Relaxed structures: Ga4Al3As7

One point defect at a time was put into Ga4Al3As7: Al-on-Ga antisite (site 1 of 2); As-on-Ga antisite (site 2 of 2); As interstitial. The perfect cell has 42 atoms. Its lattice was held, and the atoms relaxed.

A neutral Al-on-Ga antisite (site 1 of 2) in Ga4Al3As7 (P1), 42-atom cell, relaxed in r2SCAN:
42
Lattice="1.2676 5.6703 -8.8788 6.3432 -8.5055 0.0007 -6.3432 -8.5055 -0.0007" pbc="T T T"
Al 1.266 -1.614 -8.877
As -0.634 -8.706 -8.245
As -0.634 -3.037 -8.245
As -0.636 2.634 -8.244
Ga 3.805 -4.456 -7.613
Ga -2.537 -1.62 -7.612
Ga 3.804 1.214 -7.612
As 1.901 -5.873 -6.975
As -4.441 -3.038 -6.976
As 1.902 -0.203 -6.975
Ga -0.001 -10.127 -6.344
Ga 0 -4.455 -6.341
Ga -0.002 1.213 -6.344
As -1.904 -5.873 -5.709
As 4.439 -3.039 -5.707
As -1.905 -0.203 -5.707
Al 2.536 -7.291 -5.073
Al -3.806 -4.456 -5.074
Al 2.537 -1.619 -5.074
As 0.633 -8.707 -4.439
As 0.635 -3.037 -4.438
As 0.633 2.633 -4.44
Al -1.271 -7.291 -3.808
Al 5.075 -4.457 -3.804
Al -1.269 -1.621 -3.806
As -3.172 -8.71 -3.17
As 3.171 -5.874 -3.17
As -3.17 -3.039 -3.172
Ga 1.273 -10.127 -2.537
Ga -5.074 -7.29 -2.538
Ga 1.268 -4.458 -2.535
As -0.635 -11.542 -1.904
As -0.635 -5.875 -1.905
As -0.634 -0.203 -1.904
Al -2.537 -10.127 -1.267
Ga 3.806 -7.292 -1.265
Ga -2.537 -4.456 -1.266
As 1.9 -8.706 -0.633
As -4.441 -5.872 -0.634
As 1.902 -3.036 -0.634
Al 0.001 -12.956 -0.002
Al 0 -1.618 0

A neutral Al-on-Ga antisite (site 1 of 2) in Ga4Al3As7 (P1), 42-atom cell, relaxed in PBEsol:
42
Lattice="1.2647 5.6662 -8.8685 6.3382 -8.4993 0.0021 -6.3382 -8.4993 -0.0021" pbc="T T T"
Al 1.263 -1.613 -8.867
As -0.638 -8.701 -8.234
As -0.637 -3.035 -8.233
As -0.639 2.631 -8.234
Ga 3.8 -4.452 -7.604
Ga -2.537 -1.619 -7.605
Ga 3.8 1.212 -7.603
As 1.898 -5.865 -6.967
As -4.439 -3.033 -6.969
As 1.899 -0.2 -6.967
Ga -0.003 -10.12 -6.337
Ga -0.002 -4.452 -6.334
Ga -0.003 1.213 -6.337
As -1.902 -5.869 -5.706
As 4.436 -3.037 -5.703
As -1.903 -0.202 -5.705
Al 2.534 -7.285 -5.067
Al -3.804 -4.453 -5.069
Al 2.534 -1.619 -5.068
As 0.632 -8.704 -4.434
As 0.633 -3.038 -4.432
As 0.631 2.629 -4.435
Al -1.271 -7.286 -3.804
Al 5.07 -4.454 -3.799
Al -1.268 -1.619 -3.802
As -3.173 -8.702 -3.166
As 3.167 -5.87 -3.162
As -3.169 -3.037 -3.166
Ga 1.273 -10.119 -2.534
Ga -5.071 -7.283 -2.536
Ga 1.267 -4.455 -2.531
As -0.632 -11.532 -1.903
As -0.635 -5.867 -1.903
As -0.634 -0.2 -1.902
Al -2.535 -10.119 -1.265
Ga 3.803 -7.287 -1.261
Ga -2.535 -4.453 -1.264
As 1.901 -8.701 -0.633
As -4.436 -5.869 -0.635
As 1.901 -3.037 -0.633
Al 0.001 -12.947 -0.001
Al 0 -1.617 0

A neutral As-on-Ga antisite (site 2 of 2) in Ga4Al3As7 (P1), 42-atom cell, relaxed in r2SCAN:
42
Lattice="1.2676 5.6703 -8.8788 6.3432 -8.5055 0.0007 -6.3432 -8.5055 -0.0007" pbc="T T T"
As -0.678 -2.97 -8.343
As -0.61 2.632 -8.257
As -0.636 -8.699 -8.233
Ga 3.845 -4.45 -7.629
Ga -2.565 -1.596 -7.621
Ga 3.789 1.195 -7.611
As 2.023 -5.956 -7.015
As -4.443 -3.037 -6.975
As 1.886 -0.212 -6.985
Ga 0 -10.127 -6.341
As 0.002 -4.462 -6.338
Ga -0.003 1.216 -6.347
As -2.015 -5.95 -5.661
As 4.44 -3.039 -5.712
As -1.89 -0.217 -5.706
Al 2.559 -7.313 -5.06
Al -3.841 -4.45 -5.061
Al 2.556 -1.601 -5.084
As 0.639 -8.706 -4.439
As 0.608 2.634 -4.438
As 0.677 -2.958 -4.33
Al -1.262 -7.304 -3.778
Al 5.059 -4.454 -3.803
Al -1.275 -1.609 -3.785
As -3.167 -8.709 -3.179
As 3.167 -5.876 -3.164
As -3.172 -3.038 -3.171
Ga 1.273 -10.125 -2.536
Ga -5.072 -7.297 -2.549
Ga 1.281 -4.462 -2.506
As -0.637 -11.536 -1.911
As -0.632 -5.862 -1.904
As -0.639 -0.191 -1.895
Ga -2.554 -10.139 -1.296
Ga 3.806 -7.282 -1.253
Ga -2.541 -4.456 -1.267
As -4.453 -5.868 -0.657
As 1.9 -8.704 -0.634
As 1.91 -3.042 -0.617
Al -0.005 -12.965 -0.026
Al 0.001 -7.277 -0.016
Al 0.014 -1.612 -0.006

A neutral As-on-Ga antisite (site 2 of 2) in Ga4Al3As7 (P1), 42-atom cell, relaxed in PBEsol:
42
Lattice="1.2647 5.6662 -8.8685 6.3382 -8.4993 0.0021 -6.3382 -8.4993 -0.0021" pbc="T T T"
As -0.68 -2.974 -8.325
As -0.639 -8.696 -8.223
As -0.616 2.63 -8.247
Ga 3.839 -4.444 -7.619
Ga -2.566 -1.595 -7.612
Ga 3.788 1.197 -7.606
As 2.01 -5.942 -7.002
As -4.442 -3.033 -6.971
As 1.886 -0.202 -6.974
Ga -0.001 -10.121 -6.334
As 0.001 -4.458 -6.33
Ga -0.004 1.219 -6.34
As -2.002 -5.94 -5.66
As 4.437 -3.037 -5.706
As -1.888 -0.214 -5.706
Al 2.555 -7.308 -5.051
Al -3.836 -4.445 -5.058
Al 2.554 -1.598 -5.079
As 0.638 -8.705 -4.434
As 0.609 2.631 -4.433
As 0.674 -2.967 -4.333
Al -1.259 -7.299 -3.772
Al 5.054 -4.451 -3.797
Al -1.276 -1.609 -3.786
As -3.167 -8.702 -3.173
As 3.163 -5.874 -3.155
As -3.171 -3.037 -3.164
Ga 1.273 -10.117 -2.532
Ga -5.068 -7.29 -2.547
Ga 1.276 -4.465 -2.504
As -0.636 -11.523 -1.91
As -0.636 -5.858 -1.896
As -0.637 -0.19 -1.898
Ga -2.552 -10.133 -1.295
Ga 3.804 -7.28 -1.25
Ga -2.542 -4.453 -1.264
As -4.451 -5.864 -0.656
As 1.9 -8.698 -0.633
As 1.909 -3.042 -0.623
Al -0.009 -12.955 -0.026
Al 0.002 -7.273 -0.009
Al 0.013 -1.613 -0.01

A neutral As interstitial in Ga4Al3As7 (P1), 42-atom cell, relaxed in r2SCAN:
43
Lattice="1.2676 5.6703 -8.8788 6.3432 -8.5055 0.0007 -6.3432 -8.5055 -0.0007" pbc="T T T"
Al 1.343 -1.602 -8.875
Al 1.234 -7.319 -8.844
As -0.525 -3.063 -8.287
As -0.81 -8.57 -8.247
As -0.599 2.679 -8.183
As 1.317 -10.659 -7.741
Ga -2.388 -1.574 -7.696
Ga 3.81 -4.455 -7.588
Ga 3.674 1.328 -7.615
As 1.903 -5.888 -6.975
As -3.511 -3.817 -7.01
As 1.879 -0.195 -6.945
Ga -0.012 -4.496 -6.339
Ga -0.012 1.21 -6.321
Ga -0.306 -9.914 -6.204
As -1.934 -0.209 -5.742
As -1.818 -6.011 -5.61
As 4.354 -3.055 -5.644
Al 2.518 -7.312 -5.086
Al 2.476 -1.621 -5.04
Al -3.705 -4.643 -4.797
As 0.592 -3.061 -4.458
As 0.603 2.6 -4.398
As 0.656 -8.721 -4.33
Al -1.299 -1.638 -3.877
Al 5.068 -4.463 -3.77
Al -1.231 -7.355 -3.688
As 3.175 -5.906 -3.196
As -3.184 -8.727 -3.148
As -3.152 -3.026 -3.096
Ga 1.281 -4.492 -2.587
Ga 1.27 -10.17 -2.467
Ga -5.087 -7.318 -2.518
As -0.68 -0.212 -2.003
As -0.642 -11.57 -1.87
As -0.618 -5.859 -1.863
Ga -2.553 -10.153 -1.264
Ga 3.813 -7.272 -1.26
Ga -2.479 -4.406 -1.209
As -4.409 -5.824 -0.674
As 1.84 -3.034 -0.722
As 1.945 -8.713 -0.614
Al -0.015 -1.574 -0.073

A neutral As interstitial in Ga4Al3As7 (P1), 42-atom cell, relaxed in PBEsol:
43
Lattice="1.2647 5.6662 -8.8685 6.3382 -8.4993 0.0021 -6.3382 -8.4993 -0.0021" pbc="T T T"
Al 1.338 -1.599 -8.866
Al 1.229 -7.331 -8.824
As -0.535 -3.06 -8.275
As -0.812 -8.579 -8.219
As -0.607 2.674 -8.171
As 1.35 -10.608 -7.786
Ga -2.382 -1.55 -7.686
Ga 3.798 -4.458 -7.574
Ga 3.664 1.329 -7.603
As 1.891 -5.882 -6.965
As -3.461 -3.835 -7.048
As 1.874 -0.194 -6.935
Ga -0.024 -4.491 -6.333
Ga -0.013 1.212 -6.312
Ga -0.278 -9.937 -6.192
As -1.931 -0.198 -5.731
As -1.829 -5.998 -5.609
As 4.355 -3.063 -5.635
Al 2.509 -7.306 -5.077
Al 2.477 -1.623 -5.035
Al -3.723 -4.62 -4.808
As 0.591 -3.064 -4.453
As 0.595 2.597 -4.39
As 0.654 -8.721 -4.318
Al -1.297 -1.635 -3.875
Al 5.058 -4.463 -3.753
Al -1.238 -7.351 -3.686
As 3.171 -5.912 -3.181
As -3.186 -8.725 -3.142
As -3.156 -3.013 -3.098
Ga 1.282 -4.494 -2.587
Ga 1.262 -10.163 -2.452
Ga -5.081 -7.311 -2.514
As -0.679 -0.205 -1.994
As -0.647 -11.563 -1.853
As -0.62 -5.85 -1.865
Ga -2.558 -10.147 -1.258
Ga 3.812 -7.268 -1.244
Ga -2.473 -4.393 -1.218
As -4.398 -5.811 -0.683
As 1.833 -3.036 -0.721
As 1.945 -8.708 -0.606
Al -0.024 -1.578 -0.07
